Relaxed structures: Mg5Au3

The amount of Zn in Mg5Au3 was varied, by putting it in place of one Au atom (next to 10 Mg) in cells of 48, 32 and 16 atoms. In each cell the atoms and the lattice relaxed.

Mg5Au3 (I4/mcm), relaxed in LDA (VASP):
{"group": "I4/mcm", "cell": {"a": 10.46, "c": 5.259}, "sites": [["Au", "4a", 0, 0, 0.25], ["Au", "8h", 0.1617, 0.3383, 0.5], ["Mg", "4b", 0, 0.5, 0.25], ["Mg", "16k", 0.0803, 0.2206, 0]]}

Mg5Au3 (I4/mcm), relaxed in r2SCAN+SOC (our DFT code):
{"group": "I4/mcm", "cell": {"a": 10.577, "c": 5.315}, "sites": [["Au", "4a", 0, 0, 0.25], ["Au", "8h", 0.1613, 0.3387, 0.5], ["Mg", "4b", 0, 0.5, 0.25], ["Mg", "16k", 0.0805, 0.2203, 0]]}

Mg5Au3 (I4/mcm), relaxed in HSE06 (our DFT code):
{"group": "I4/mcm", "cell": {"a": 10.651, "c": 5.35}, "sites": [["Au", "4a", 0, 0, 0.25], ["Au", "8h", 0.1618, 0.3382, 0.5], ["Mg", "4b", 0, 0.5, 0.25], ["Mg", "16k", 0.0802, 0.2203, 0]]}

Zn substituting for Au (next to 10 Mg) in Mg5Au3 (I4/mcm), 5.56% Zn, relaxed in r2SCAN (our DFT code):
{"group": "Fmm2", "cell": {"a": 14.975, "b": 16.065, "c": 14.971}, "sites": [["Au", "4a", 0, 0, 0.1619], ["Au", "8b", 0.25, 0.25, 0.2502], ["Au", "8c", 0, 0.1643, 0.6623], ["Au", "8c", 0, 0.1671, 0.3388], ["Au", "8d", 0.1614, 0, 0.4992], ["Au", "16e", 0.1611, 0.1661, 0.0002], ["Au", "16e", 0.249, 0.0833, 0.7499], ["Mg", "8c", 0, 0.0834, 0.4993], ["Mg", "8c", 0, 0.0834, 0.0015], ["Mg", "8c", 0, 0.25, 0.5009], ["Mg", "8d", 0.0999, 0, 0.3193], ["Mg", "8d", 0.1003, 0, 0.6774], ["Mg", "8d", 0.1802, 0, 0.0996], ["Mg", "8d", 0.181, 0, 0.9008], ["Mg", "16e", 0.0998, 0.1663, 0.1805], ["Mg", "16e", 0.1002, 0.169, 0.8203], ["Mg", "16e", 0.1801, 0.1673, 0.5995], ["Mg", "16e", 0.1805, 0.166, 0.4006], ["Zn", "4a", 0, 0, 0.8363]]}

Zn substituting for Au (next to 10 Mg) in Mg5Au3 (I4/mcm), 5.56% Zn, relaxed in PBEsol (our DFT code):
{"group": "Fmm2", "cell": {"a": 14.948, "b": 15.998, "c": 14.943}, "sites": [["Au", "4a", 0, 0, 0.8377], ["Au", "8b", 0.25, 0.25, 0.2499], ["Au", "8c", 0, 0.1643, 0.3373], ["Au", "8c", 0, 0.167, 0.6616], ["Au", "8d", 0.1618, 0, 0.5008], ["Au", "16e", 0.1615, 0.166, 0.9999], ["Au", "16e", 0.2489, 0.0833, 0.2501], ["Mg", "8c", 0, 0.0833, 0.5007], ["Mg", "8c", 0, 0.0834, 0.9985], ["Mg", "8c", 0, 0.25, 0.4991], ["Mg", "8d", 0.0999, 0, 0.6806], ["Mg", "8d", 0.1001, 0, 0.3227], ["Mg", "8d", 0.1801, 0, 0.9004], ["Mg", "8d", 0.1809, 0, 0.099], ["Mg", "16e", 0.0997, 0.1662, 0.8197], ["Mg", "16e", 0.1001, 0.1693, 0.1796], ["Mg", "16e", 0.18, 0.1673, 0.4006], ["Mg", "16e", 0.1803, 0.166, 0.5994], ["Zn", "4a", 0, 0, 0.1639]]}

Zn substituting for Au (next to 10 Mg) in Mg5Au3 (I4/mcm), 5.56% Zn, relaxed in HSE06 (our DFT code):
{"group": "Fmm2", "cell": {"a": 15.053, "b": 16.097, "c": 15.056}, "sites": [["Au", "4a", 0, 0, 0.3371], ["Au", "8b", 0.25, 0.25, 0.2499], ["Au", "8c", 0, 0.1639, 0.837], ["Au", "8c", 0, 0.1672, 0.1618], ["Au", "8d", 0.1619, 0, 0.001], ["Au", "16e", 0.1616, 0.1659, 0.4998], ["Au", "16e", 0.2487, 0.0833, 0.7502], ["Mg", "8c", 0, 0.0834, 0.0009], ["Mg", "8c", 0, 0.0835, 0.4976], ["Mg", "8c", 0, 0.25, 0.9991], ["Mg", "8d", 0.1002, 0, 0.1807], ["Mg", "8d", 0.1006, 0, 0.8236], ["Mg", "8d", 0.1802, 0, 0.4002], ["Mg", "8d", 0.1814, 0, 0.5991], ["Mg", "16e", 0.1, 0.1662, 0.3195], ["Mg", "16e", 0.1005, 0.1695, 0.6796], ["Mg", "16e", 0.18, 0.1675, 0.9005], ["Mg", "16e", 0.1805, 0.1658, 0.0995], ["Zn", "4a", 0, 0, 0.6645]]}

Zn substituting for Au (next to 10 Mg) in Mg5Au3 (I4/mcm), 8.33% Zn, relaxed in r2SCAN (our DFT code):
32
Lattice="-5.2948 5.2452 2.6392 5.2894 5.2491 2.6206 0.0188 0.1228 -10.7622" pbc="T T T"
Au -1.729 3.647 -8.258
Mg 2.984 4.496 -8.154
Mg 0.848 2.427 -8.068
Mg -0.061 5.307 -6.793
Au 5.284 5.377 -6.792
Au 0.009 0.083 -6.723
Au 1.702 3.638 -5.489
Mg -0.842 2.379 -5.359
Mg -2.965 4.487 -5.45
Mg 2.964 6.176 -5.389
Au -1.708 7.023 -5.424
Mg 0.83 8.293 -5.44
Mg 0.012 5.313 -4.1
Mg 2.968 4.463 -2.771
Au 1.712 7.015 -2.751
Mg -0.855 8.267 -2.8
Mg 0.871 2.351 -2.696
Au -1.694 3.602 -2.73
Mg -2.949 6.157 -2.735
Au -5.27 5.275 -1.395
Mg 0.013 5.316 -1.407
Mg 0.862 8.241 -0.153
Au 1.724 3.592 -0.085
Mg -2.932 4.468 -0.07
Mg 2.989 6.123 -0.084
Mg -0.804 2.346 -0.034
Au -1.682 6.994 -0.024
Mg 0.025 5.263 1.281
Mg -0.859 8.197 2.571
Mg -2.97 6.097 2.661
Zn 1.732 6.967 2.706
Au 0.003 10.498 3.917

Zn substituting for Au (next to 10 Mg) in Mg5Au3 (I4/mcm), 8.33% Zn, relaxed in PBEsol (our DFT code):
32
Lattice="-5.2854 5.2387 2.6303 5.2822 5.2422 2.617 0.0135 0.1106 -10.7125" pbc="T T T"
Au -1.733 3.628 -8.204
Mg 2.973 4.48 -8.107
Mg 0.844 2.417 -8.034
Mg -0.061 5.29 -6.754
Au 5.27 5.361 -6.753
Au 0.008 0.077 -6.693
Au 1.702 3.622 -5.453
Mg -2.96 4.474 -5.422
Mg 2.954 6.158 -5.355
Au -1.711 7.009 -5.396
Mg 0.827 8.271 -5.399
Mg -0.843 2.372 -5.337
Mg 0.007 5.298 -4.074
Mg -0.856 8.247 -2.773
Mg 0.868 2.345 -2.688
Au -1.698 3.587 -2.706
Mg 2.959 4.451 -2.749
Mg -2.942 6.142 -2.722
Au 1.712 7.003 -2.734
Au -5.261 5.261 -1.387
Mg 0.015 5.303 -1.394
Au 1.725 3.581 -0.073
Mg -2.926 4.459 -0.065
Mg 2.983 6.111 -0.082
Mg 0.861 8.222 -0.145
Mg -0.806 2.344 -0.036
Au -1.683 6.985 -0.02
Mg 0.021 5.255 1.282
Mg -2.963 6.088 2.649
Mg -0.857 8.182 2.573
Zn 1.732 6.959 2.697
Au 0.004 10.482 3.909

Zn substituting for Au (next to 10 Mg) in Mg5Au3 (I4/mcm), 8.33% Zn, relaxed in HSE06 (our DFT code):
32
Lattice="-5.3225 5.2548 2.6367 5.3173 5.268 2.6001 0.0372 0.1671 -10.8028" pbc="T T T"
Au -1.744 3.684 -8.344
Mg 3.021 4.539 -8.223
Mg 0.855 2.473 -8.1
Mg -0.073 5.341 -6.84
Au 5.316 5.443 -6.847
Au 0.021 0.114 -6.747
Au 1.728 3.675 -5.544
Mg -2.974 4.526 -5.488
Au -1.715 7.073 -5.458
Mg 0.837 8.352 -5.477
Mg -0.832 2.41 -5.371
Mg 2.99 6.227 -5.419
Mg 0.027 5.352 -4.137
Au -1.697 3.623 -2.758
Mg 2.993 4.501 -2.815
Mg -2.952 6.196 -2.759
Au 1.739 7.067 -2.783
Mg -0.848 8.319 -2.845
Mg 0.887 2.371 -2.709
Au -5.285 5.298 -1.412
Mg 0.026 5.351 -1.436
Mg 0.877 8.285 -0.197
Mg -0.786 2.365 -0.057
Au 1.748 3.611 -0.109
Mg -2.931 4.505 -0.099
Mg 3.018 6.154 -0.112
Au -1.682 7.039 -0.046
Mg 0.026 5.281 1.263
Mg -0.862 8.226 2.537
Mg -2.989 6.114 2.669
Zn 1.759 7.001 2.719
Au 0.012 10.523 3.889

Zn substituting for Au (next to 10 Mg) in Mg5Au3 (I4/mcm), 16.7% Zn, relaxed in r2SCAN (our DFT code):
16
Lattice="0 0 -5.3636 5.3039 -5.3039 -2.6818 -5.2958 -5.2958 2.6818" pbc="T T T"
Au 1.712 -6.999 -5.364
Mg 2.987 -4.465 -5.364
Mg 0.839 -2.317 -5.364
Mg -0.013 -5.317 -4.024
Mg 0.863 -8.264 -2.682
Au -1.727 -7.03 -2.682
Mg 2.98 -6.178 -2.682
Mg -2.961 -4.441 -2.682
Zn 1.729 -3.575 -2.682
Mg -0.874 -2.324 -2.682
Au -5.295 -5.295 -1.341
Mg -0.013 -5.317 -1.339
Mg -0.818 -8.258 0
Mg -2.954 -6.122 0
Au -1.695 -3.592 0
Au -5.295 -5.295 1.341

Zn substituting for Au (next to 10 Mg) in Mg5Au3 (I4/mcm), 16.7% Zn, relaxed in PBEsol (our DFT code):
16
Lattice="0 0 -5.3417 5.2951 -5.2951 -2.6709 -5.287 -5.287 2.6709" pbc="T T T"
Au 1.714 -6.99 -5.342
Mg 2.98 -4.458 -5.342
Mg 0.837 -2.315 -5.342
Mg -0.014 -5.309 -4.008
Mg 0.862 -8.249 -2.671
Au -1.728 -7.023 -2.671
Mg 2.973 -6.168 -2.671
Mg -2.954 -4.433 -2.671
Zn 1.729 -3.566 -2.671
Mg -0.873 -2.322 -2.671
Au -5.286 -5.286 -1.335
Mg -0.014 -5.309 -1.334
Mg -0.817 -8.242 0
Mg -2.946 -6.112 0
Au -1.695 -3.581 0
Au -5.286 -5.286 1.335

Zn substituting for Au (next to 10 Mg) in Mg5Au3 (I4/mcm), 16.7% Zn, relaxed in LDA (VASP):
16
Lattice="0 0 -5.2875 5.2333 -5.2333 -2.6438 -5.2228 -5.2228 2.6438" pbc="T T T"
Au 1.696 -6.907 -5.288
Mg 2.944 -4.405 -5.288
Mg 0.828 -2.289 -5.288
Mg -0.01 -5.243 -3.967
Mg 0.852 -8.149 -2.644
Au -1.705 -6.939 -2.644
Mg 2.936 -6.092 -2.644
Mg -2.916 -4.381 -2.644
Zn 1.707 -3.526 -2.644
Mg -0.859 -2.297 -2.644
Au -5.222 -5.222 -1.322
Mg -0.01 -5.243 -1.321
Mg -0.809 -8.143 0
Mg -2.91 -6.043 0
Au -1.674 -3.537 0
Au -5.222 -5.222 1.322

Zn substituting for Au (next to 10 Mg) in Mg5Au3 (I4/mcm), 16.7% Zn, relaxed in r2SCAN+SOC (our DFT code):
16
Lattice="0 0 -5.3394 5.2965 -5.2965 -2.6697 -5.2921 -5.2921 2.6697" pbc="T T T"
Au 1.708 -6.987 -5.339
Mg 2.986 -4.46 -5.339
Mg 0.836 -2.311 -5.339
Mg -0.02 -5.316 -4.006
Mg 0.862 -8.256 -2.67
Au -1.73 -7.026 -2.67
Mg 2.977 -6.175 -2.67
Mg -2.96 -4.435 -2.67
Zn 1.725 -3.572 -2.67
Mg -0.879 -2.319 -2.67
Au -5.291 -5.291 -1.335
Mg -0.02 -5.316 -1.333
Mg -0.815 -8.249 0
Mg -2.952 -6.112 0
Au -1.69 -3.589 0
Au -5.291 -5.291 1.335

Zn substituting for Au (next to 10 Mg) in Mg5Au3 (I4/mcm), 16.7% Zn, relaxed in HSE06 (our DFT code):
16
Lattice="0 0 -5.3799 5.335 -5.335 -2.6899 -5.3313 -5.3313 2.6899" pbc="T T T"
Au 1.724 -7.043 -5.38
Mg 3.009 -4.497 -5.38
Mg 0.838 -2.326 -5.38
Mg -0.025 -5.36 -4.037
Mg 0.867 -8.316 -2.69
Au -1.751 -7.086 -2.69
Mg 3.003 -6.223 -2.69
Mg -2.981 -4.468 -2.69
Zn 1.745 -3.59 -2.69
Mg -0.888 -2.332 -2.69
Mg -0.025 -5.36 -1.343
Au -5.329 -5.329 -1.345
Mg -0.814 -8.307 0
Mg -2.972 -6.149 0
Au -1.708 -3.611 0
Au -5.329 -5.329 1.345
